Relaxed structures: MgHgSe2

Biaxial strain was applied to MgHgSe2 in the (0001) plane. Positive strain is tensile. Indices refer to the conventional cell of the ordered crystal (R3m). On the cubic axes of the simpler crystal in which Mg and Hg aren't told apart, (0001) is of the type {111}. The atoms and the rest of the lattice relaxed, so that the only stress is the imposed one.

MgHgSe2 (R3m), -1.6% biaxial strain in the (0001) plane, relaxed in PBE (Quantum ESPRESSO):
{"group": "R3m", "cell": {"a": 4.282, "c": 21.349}, "sites": [["Hg", "3a", 0, 0, 0.2522], ["Mg", "3a", 0, 0, 0.7487], ["Se", "3a", 0, 0, 0.3784], ["Se", "3a", 0, 0, 0.8707]]}

MgHgSe2 (R3m), -0.8% biaxial strain in the (0001) plane, relaxed in PBE (Quantum ESPRESSO):
{"group": "R3m", "cell": {"a": 4.317, "c": 21.204}, "sites": [["Hg", "3a", 0, 0, 0.7485], ["Mg", "3a", 0, 0, 0.2517], ["Se", "3a", 0, 0, 0.1288], ["Se", "3a", 0, 0, 0.6211]]}

MgHgSe2 (R3m), +0.8% biaxial strain in the (0001) plane, relaxed in PBE (Quantum ESPRESSO):
{"group": "R3m", "cell": {"a": 4.387, "c": 20.922}, "sites": [["Hg", "3a", 0, 0, 0.2503], ["Mg", "3a", 0, 0, 0.7475], ["Se", "3a", 0, 0, 0.38], ["Se", "3a", 0, 0, 0.8722]]}

MgHgSe2 (R3m), +1.6% biaxial strain in the (0001) plane, relaxed in PBE (Quantum ESPRESSO):
{"group": "R3m", "cell": {"a": 4.421, "c": 20.787}, "sites": [["Hg", "3a", 0, 0, 0.2497], ["Mg", "3a", 0, 0, 0.7471], ["Se", "3a", 0, 0, 0.3805], ["Se", "3a", 0, 0, 0.8726]]}

MgHgSe2 (R3m), +1.6% biaxial strain in the (0001) plane, other dimensions held, relaxed in PBE (Quantum ESPRESSO):
{"group": "R3m", "cell": {"a": 4.421, "c": 21.061}, "sites": [["Hg", "3a", 0, 0, 0.2502], ["Mg", "3a", 0, 0, 0.7476], ["Se", "3a", 0, 0, 0.3799], ["Se", "3a", 0, 0, 0.8723]]}
